Relaxed structures: HgIn2S4

In HgIn2S4, one In atom in 8 was replaced by Si, Ge or Sn. All runs used one cell of 28 atoms, in which the atoms and the lattice relaxed.

HgIn2S4 (I41/amd), relaxed in PBEsol:
{"group": "I4_1/amd", "origin": 2, "cell": {"a": 7.692, "c": 10.864}, "sites": [["Hg", "4a", 0, 0.25, 0.875], ["In", "8d", 0, 0, 0.5], ["S", "16h", 0, 0.0197, 0.2597]]}

Si substituting for In in HgIn2S4 (I41/amd), 1 in 8, relaxed in PBEsol:
{"group": "P2/m", "cell": {"a": 7.606, "b": 7.696, "c": 10.762, "beta": 90.87}, "sites": [["Hg", "2m", 0.2478, 0, 0.127], ["Hg", "2n", 0.2576, 0.5, 0.3846], ["In", "1b", 0, 0.5, 0], ["In", "1e", 0.5, 0.5, 0], ["In", "1g", 0.5, 0, 0.5], ["In", "4o", 0.242, 0.2503, 0.7463], ["S", "2m", 0.0072, 0, 0.7218], ["S", "2m", 0.4737, 0, 0.7381], ["S", "2n", 0.0149, 0.5, 0.7585], ["S", "2n", 0.4757, 0.5, 0.7541], ["S", "4o", 0.2263, 0.2149, 0.5031], ["S", "4o", 0.249, 0.267, 0.9893], ["Si", "1c", 0, 0, 0.5]]}

Si substituting for In in HgIn2S4 (I41/amd), 1 in 8, relaxed in r2SCAN:
{"group": "P2/m", "cell": {"a": 7.65, "b": 7.749, "c": 10.846, "beta": 90.99}, "sites": [["Hg", "2m", 0.2467, 0, 0.1268], ["Hg", "2n", 0.2593, 0.5, 0.3858], ["In", "1b", 0, 0.5, 0], ["In", "1e", 0.5, 0.5, 0], ["In", "1g", 0.5, 0, 0.5], ["In", "4o", 0.242, 0.2506, 0.7467], ["S", "2m", 0.0084, 0, 0.7215], ["S", "2m", 0.4737, 0, 0.7379], ["S", "2n", 0.0146, 0.5, 0.7587], ["S", "2n", 0.4746, 0.5, 0.755], ["S", "4o", 0.227, 0.2144, 0.5042], ["S", "4o", 0.249, 0.2679, 0.9888], ["Si", "1c", 0, 0, 0.5]]}

Ge substituting for In in HgIn2S4 (I41/amd), 1 in 8, relaxed in PBEsol:
{"group": "P2/m", "cell": {"a": 7.637, "b": 7.696, "c": 10.84, "beta": 90.66}, "sites": [["Ge", "1c", 0, 0, 0.5], ["Hg", "2m", 0.2493, 0, 0.1248], ["Hg", "2n", 0.2578, 0.5, 0.3794], ["In", "1b", 0, 0.5, 0], ["In", "1e", 0.5, 0.5, 0], ["In", "1g", 0.5, 0, 0.5], ["In", "4o", 0.2448, 0.2499, 0.748], ["S", "2m", 0.0125, 0, 0.7331], ["S", "2m", 0.4769, 0, 0.7395], ["S", "2n", 0.0154, 0.5, 0.759], ["S", "2n", 0.4767, 0.5, 0.758], ["S", "4o", 0.2411, 0.2249, 0.5064], ["S", "4o", 0.2495, 0.2685, 0.9892]]}

Ge substituting for In in HgIn2S4 (I41/amd), 1 in 8, relaxed in r2SCAN:
{"group": "P2/m", "cell": {"a": 7.685, "b": 7.742, "c": 10.915, "beta": 90.62}, "sites": [["Ge", "1c", 0, 0, 0.5], ["Hg", "2m", 0.2491, 0, 0.125], ["Hg", "2n", 0.2578, 0.5, 0.3797], ["In", "1b", 0, 0.5, 0], ["In", "1e", 0.5, 0.5, 0], ["In", "1g", 0.5, 0, 0.5], ["In", "4o", 0.2451, 0.25, 0.7483], ["S", "2m", 0.0137, 0, 0.7333], ["S", "2m", 0.4767, 0, 0.7392], ["S", "2n", 0.0161, 0.5, 0.7593], ["S", "2n", 0.4764, 0.5, 0.7585], ["S", "4o", 0.2417, 0.2248, 0.5071], ["S", "4o", 0.2495, 0.2692, 0.989]]}

Sn substituting for In in HgIn2S4 (I41/amd), 1 in 8, relaxed in PBEsol:
{"group": "P2/m", "cell": {"a": 7.695, "b": 7.736, "c": 10.893, "beta": 90.46}, "sites": [["Hg", "2m", 0.2526, 0, 0.1219], ["Hg", "2n", 0.2562, 0.5, 0.3738], ["In", "1b", 0, 0.5, 0], ["In", "1e", 0.5, 0.5, 0], ["In", "1g", 0.5, 0, 0.5], ["In", "4o", 0.2483, 0.2502, 0.7509], ["S", "2m", 0.0172, 0, 0.7426], ["S", "2m", 0.4779, 0, 0.7395], ["S", "2n", 0.0185, 0.5, 0.7596], ["S", "2n", 0.4774, 0.5, 0.7604], ["S", "4o", 0.2499, 0.2704, 0.9902], ["S", "4o", 0.2502, 0.2322, 0.5089], ["Sn", "1c", 0, 0, 0.5]]}

Sn substituting for In in HgIn2S4 (I41/amd), 1 in 8, relaxed in r2SCAN:
{"group": "P2/m", "cell": {"a": 7.746, "b": 7.782, "c": 10.966, "beta": 90.4}, "sites": [["Hg", "2m", 0.2529, 0, 0.1218], ["Hg", "2n", 0.2562, 0.5, 0.3737], ["In", "1b", 0, 0.5, 0], ["In", "1e", 0.5, 0.5, 0], ["In", "1g", 0.5, 0, 0.5], ["In", "4o", 0.2483, 0.2503, 0.751], ["S", "2m", 0.018, 0, 0.742], ["S", "2m", 0.4774, 0, 0.7391], ["S", "2n", 0.0192, 0.5, 0.76], ["S", "2n", 0.4768, 0.5, 0.7609], ["S", "4o", 0.2499, 0.271, 0.9899], ["S", "4o", 0.2499, 0.2313, 0.5093], ["Sn", "1c", 0, 0, 0.5]]}
